Relaxed structures: P

In pure P at 2 GPa, every P atom was replaced by Cl, As, Sb or I. Each began in the structure of P, and the atoms and the lattice relaxed at 2 GPa within its symmetry.

P (Cmce), at 2 GPa, relaxed in vdW-DF-C09 (SIESTA):
{"group": "Cmce", "cell": {"a": 3.399, "b": 10.056, "c": 3.948}, "sites": [["P", "8f", 0, 0.1107, 0.5595]]}

Cl (Cmce), at 2 GPa, relaxed in PBE+D3(BJ) (VASP):
{"group": "Cmce", "cell": {"a": 4.339, "b": 12.707, "c": 3.579}, "sites": [["Cl", "8f", 0, 0.1278, 0.335]]}

As (Cmce), at 2 GPa, relaxed in vdW-DF-C09 (SIESTA):
{"group": "Cmce", "cell": {"a": 3.764, "b": 10.755, "c": 4.239}, "sites": [["As", "8f", 0, 0.1151, 0.5511]]}

Sb (Cmce), at 2 GPa, relaxed in PBE+D3(BJ) (VASP):
{"group": "Cmce", "cell": {"a": 4.303, "b": 11.751, "c": 4.436}, "sites": [["Sb", "8f", 0, 0.1218, 0.5281]]}

Sb (Cmce), at 2 GPa, relaxed in vdW-DF-C09 (SIESTA):
{"group": "Cmce", "cell": {"a": 4.308, "b": 11.924, "c": 4.509}, "sites": [["Sb", "8f", 0, 0.1211, 0.5293]]}

I (Fmmm), at 2 GPa, relaxed in PBE+D3(BJ) (VASP):
{"group": "Fmmm", "cell": {"a": 3.994, "b": 4.872, "c": 14.941}, "sites": [["I", "8i", 0, 0, 0.3674]]}

I (Fmmm), at 2 GPa, relaxed in vdW-DF-C09 (SIESTA):
{"group": "Fmmm", "cell": {"a": 3.985, "b": 4.955, "c": 14.213}, "sites": [["I", "8i", 0, 0, 0.3666]]}
